Relaxed structures: GdIrIn

In GdIrIn, one Ir atom in 9 (next to 6 Gd and 3 In) was replaced by Mn, Ni or Pd. All runs used one cell of 27 atoms, in which the atoms and the lattice relaxed.

Mn substituting for Ir (next to 6 Gd and 3 In) in GdIrIn (P31m), 1 in 9, spin-polarized, relaxed in PBEsol:
{"group": "R3", "cell": {"a": 12.892, "c": 11.872}, "sites": [["Gd", "9b", 0.192, 0.4623, 0.3395], ["Gd", "9b", 0.1938, 0.4644, 0.9949], ["Gd", "9b", 0.1971, 0.0619, 0.9988], ["In", "9b", 0.0814, 0.8386, 0.5019], ["In", "9b", 0.0837, 0.836, 0.8321], ["In", "9b", 0.0844, 0.5814, 0.8324], ["Ir", "3a", 0, 0, 0.1673], ["Ir", "3a", 0, 0, 0.8307], ["Ir", "9b", 0.0011, 0.3343, 0.1667], ["Ir", "9b", 0.0017, 0.6674, 0.9998], ["Mn", "3a", 0, 0, 0.5037]]}

Mn substituting for Ir (next to 6 Gd and 3 In) in GdIrIn (P31m), 1 in 9, spin-polarized, relaxed in r2SCAN:
{"group": "R3", "cell": {"a": 13.031, "c": 12.025}, "sites": [["Gd", "9b", 0.1889, 0.4589, 0.0078], ["Gd", "9b", 0.1924, 0.4618, 0.6597], ["Gd", "9b", 0.1962, 0.0618, 0.6654], ["In", "9b", 0.0815, 0.8369, 0.1695], ["In", "9b", 0.0824, 0.835, 0.4979], ["In", "9b", 0.0838, 0.5814, 0.4991], ["Ir", "3a", 0, 0, 0.4957], ["Ir", "3a", 0, 0, 0.8341], ["Ir", "9b", 0.0008, 0.3339, 0.8333], ["Ir", "9b", 0.0029, 0.6683, 0.6666], ["Mn", "3a", 0, 0, 0.1724]]}

Ni substituting for Ir (next to 6 Gd and 3 In) in GdIrIn (P31m), 1 in 9, spin-polarized, relaxed in PBEsol:
{"group": "R3", "cell": {"a": 12.849, "c": 11.84}, "sites": [["Gd", "9b", 0.1952, 0.4668, 0.3357], ["Gd", "9b", 0.1963, 0.4687, 0.9982], ["Gd", "9b", 0.1968, 0.4678, 0.6658], ["In", "9b", 0.0817, 0.8399, 0.5009], ["In", "9b", 0.084, 0.8358, 0.8336], ["In", "9b", 0.0846, 0.5814, 0.8321], ["Ir", "3a", 0, 0, 0.1665], ["Ir", "3a", 0, 0, 0.833], ["Ir", "9b", 0.0001, 0.3338, 0.1669], ["Ir", "9b", 0.0003, 0.6652, 0], ["Ni", "3a", 0, 0, 0.5012]]}

Ni substituting for Ir (next to 6 Gd and 3 In) in GdIrIn (P31m), 1 in 9, spin-polarized, relaxed in r2SCAN:
{"group": "R3", "cell": {"a": 12.941, "c": 12.002}, "sites": [["Gd", "9b", 0.1951, 0.467, 0.336], ["Gd", "9b", 0.1963, 0.4689, 0.9981], ["Gd", "9b", 0.1968, 0.4681, 0.6657], ["In", "9b", 0.0814, 0.8391, 0.5008], ["In", "9b", 0.0835, 0.8348, 0.8335], ["In", "9b", 0.0839, 0.5816, 0.8321], ["Ir", "3a", 0, 0, 0.1665], ["Ir", "3a", 0, 0, 0.833], ["Ir", "9b", 0.0003, 0.6653, 0.9999], ["Ir", "9b", 0.0004, 0.3336, 0.5002], ["Ni", "3a", 0, 0, 0.5013]]}

Pd substituting for Ir (next to 6 Gd and 3 In) in GdIrIn (P31m), 1 in 9, spin-polarized, relaxed in PBEsol:
{"group": "R3", "cell": {"a": 12.897, "c": 11.847}, "sites": [["Gd", "9b", 0.1938, 0.4649, 0.3365], ["Gd", "9b", 0.195, 0.4658, 0.9967], ["Gd", "9b", 0.1973, 0.0617, 0.9997], ["In", "9b", 0.0842, 0.8364, 0.8328], ["In", "9b", 0.0844, 0.8373, 0.5012], ["In", "9b", 0.0847, 0.5814, 0.8326], ["Ir", "3a", 0, 0, 0.1668], ["Ir", "3a", 0, 0, 0.8328], ["Ir", "9b", 0.0001, 0.3332, 0.5002], ["Ir", "9b", 0.0005, 0.6681, 0.3333], ["Pd", "3a", 0, 0, 0.5012]]}

Pd substituting for Ir (next to 6 Gd and 3 In) in GdIrIn (P31m), 1 in 9, spin-polarized, relaxed in r2SCAN:
{"group": "R3", "cell": {"a": 12.986, "c": 12.012}, "sites": [["Gd", "9b", 0.1934, 0.4651, 0.0037], ["Gd", "9b", 0.1948, 0.466, 0.6628], ["Gd", "9b", 0.1973, 0.0614, 0.6666], ["In", "9b", 0.0836, 0.8354, 0.4996], ["In", "9b", 0.0838, 0.5816, 0.499], ["In", "9b", 0.0842, 0.8363, 0.1679], ["Ir", "3a", 0, 0, 0.4999], ["Ir", "3a", 0, 0, 0.833], ["Ir", "9b", 0.0003, 0.3334, 0.1668], ["Ir", "9b", 0.0009, 0.6657, 0.6666], ["Pd", "3a", 0, 0, 0.1678]]}
